Relaxed structures: Ba2RuMnBi4

Biaxial strain was applied to Ba2RuMnBi4 in the (001) plane. Positive strain is tensile. The atoms and the rest of the lattice relaxed, so that the only stress is the imposed one.

Ba2RuMnBi4 (I-4m2), +0.5% biaxial strain in the (001) plane, relaxed in PBE (VASP) (doubtful):
{"group": "I-4m2", "cell": {"a": 4.627, "c": 23.417}, "sites": [["Ba", "4e", 0, 0, 0.1249], ["Bi", "4e", 0, 0, 0.3089], ["Bi", "4f", 0, 0.5, 0.0003], ["Mn", "2d", 0, 0.5, 0.75], ["Ru", "2c", 0, 0.5, 0.25]]}

Ba2RuMnBi4 (I-4m2), +1% biaxial strain in the (001) plane, relaxed in PBE (VASP) (doubtful):
{"group": "I-4m2", "cell": {"a": 4.65, "c": 23.283}, "sites": [["Ba", "4e", 0, 0, 0.1254], ["Bi", "4e", 0, 0, 0.3085], ["Bi", "4f", 0, 0.5, 0.0002], ["Mn", "2d", 0, 0.5, 0.75], ["Ru", "2c", 0, 0.5, 0.25]]}

Ba2RuMnBi4 (I-4m2), +1.5% biaxial strain in the (001) plane, relaxed in PBE (VASP) (doubtful):
{"group": "I-4m2", "cell": {"a": 4.673, "c": 23.155}, "sites": [["Ba", "4e", 0, 0, 0.1259], ["Bi", "4e", 0, 0, 0.3081], ["Bi", "4f", 0, 0.5, 0.0002], ["Mn", "2d", 0, 0.5, 0.75], ["Ru", "2c", 0, 0.5, 0.25]]}

Ba2RuMnBi4 (I-4m2), +1.5% biaxial strain in the (001) plane, other dimensions held, relaxed in PBE (VASP) (doubtful):
{"group": "I-4m2", "cell": {"a": 4.673, "c": 23.552}, "sites": [["Ba", "4e", 0, 0, 0.1256], ["Bi", "4e", 0, 0, 0.3075], ["Bi", "4f", 0, 0.5, 0.0002], ["Mn", "2d", 0, 0.5, 0.75], ["Ru", "2c", 0, 0.5, 0.25]]}
